Nb3Ru5Ni4 (Pmmm)

This crystal was modelled from Nb3Ru5Co4 (Pmmm; itself made from NbRu3 by substitution) by replacing Co by Ni.

Method
The DFT code relaxed the cell in r2SCAN, with the DFT code's soft PAW datasets, plane waves to 500 eV, Gaussian smearing of 0.1 eV. A copy was also relaxed with the hybrid HSE06, PBEsol and the machine-learned potential MACE-MPA-0.

Computing times, on virtual CPUs of a shared AMD EPYC server
Method | k-points | One run
r2SCAN | 9×9×3 | 82 s on 1 CPU
PBEsol | 9×9×3 | 57 s on 1 CPU
r2SCAN+rVV10 | 9×9×3 | 61 s on 1 CPU
HSE06 | 9×9×3 | 59 s on 8 CPUs
MACE-MPA-0 | n/a | under 1 s on 1 CPU
One run is the wall time to compute the 12-atom cell from scratch, at fixed geometry with those k-points, plus any analysis of its bands, orbitals and charges, which differs between methods.

The properties listed below are for a state with no moment on Ni. HSE06 tends to make a metal's bands too wide and its moments too large, so a GGA is often nearer to measurement. The density of states is a broadened average over interpolated bands, and can be 20% or more from the value at the Fermi level itself.

Structure
The crystal is orthorhombic (Pmmm). Its primitive cell in POSCAR format:
Nb3Ru5Ni4
1.0
3.8308 0 0
0 3.7997 0
0 0 11.0772
Ni Nb Ru
4 3 5
Direct
0.5 0.5 0
0.5 0.5 0.3374
0.5 0 0.5
0.5 0.5 0.6626
0 0 0
0 0 0.3362
0 0 0.6638
0 0.5 0.1702
0.5 0 0.169
0 0.5 0.5
0 0.5 0.8298
0.5 0 0.831

Stability
At 0 K, PBEsol finds no imaginary vibration at the zone centre.

Properties
Property | r2SCAN | HSE06 | PBEsol | MACE-MPA-0
Formation energy (eV/atom) | −0.234 | −0.254 | −0.230 | −0.200
Volume per atom (Å³) | 13.44 | 13.25 | 13.24 | 13.84
Bulk modulus (GPa) | 261 | n/a | 268 | 248
Density of states within 0.4 eV of E_F (states/eV per atom) | 0.78 | 0.51 | 0.84 | n/a
Shear modulus (GPa) | 126 | n/a | 130 | 102
Debye temperature from elasticity (K) | 484 | n/a | 491 | 439
Highest phonon at Γ (cm⁻¹) | n/a | n/a | 248 | 216

It has no band gap in r2SCAN, and the states at the Fermi level are mainly Ru d and Ni d. It has none in HSE06 either.